Relaxed structures: K2SnCl6

In K2SnCl6, every K atom was replaced by Na, Rb, Ag or Cs. Each began in the structure of K2SnCl6, and the atoms and the lattice relaxed within its symmetry.

K2SnCl6 (P4/mnc), unstable to distortion according to a learned potential, relaxed in PBE (VASP):
{"group": "P4/mnc", "cell": {"a": 7.182, "c": 10.522}, "sites": [["Cl", "4e", 0, 0, 0.2354], ["Cl", "8h", 0.1877, 0.7118, 0], ["K", "4d", 0, 0.5, 0.25], ["Sn", "2a", 0, 0, 0]]}

Na2SnCl6 (P4/mnc), unstable to distortion according to a learned potential, relaxed in PBE (VASP):
{"group": "P4/mnc", "cell": {"a": 7.723, "c": 8.799}, "sites": [["Cl", "4e", 0, 0, 0.2743], ["Cl", "8h", 0.1198, 0.6983, 0], ["Na", "4d", 0, 0.5, 0.25], ["Sn", "2a", 0, 0, 0]]}

Cs2SnCl6 (I4/mmm), relaxed in PBE (VASP):
{"group": "I4/mmm", "cell": {"a": 7.594, "c": 10.731}, "sites": [["Cl", "4e", 0, 0, 0.2309], ["Cl", "8h", 0.2307, 0.2307, 0], ["Cs", "4d", 0, 0.5, 0.25], ["Sn", "2a", 0, 0, 0]]}

Rb2SnCl6 (P4/mnc), held on the lattice of K2SnCl6, relaxed in PBE (VASP):
{"group": "P4/mnc", "cell": {"a": 7.182, "c": 10.522}, "sites": [["Cl", "4e", 0, 0, 0.2355], ["Cl", "8h", 0.2301, 0.7458, 0], ["Rb", "4d", 0, 0.5, 0.25], ["Sn", "2a", 0, 0, 0]]}
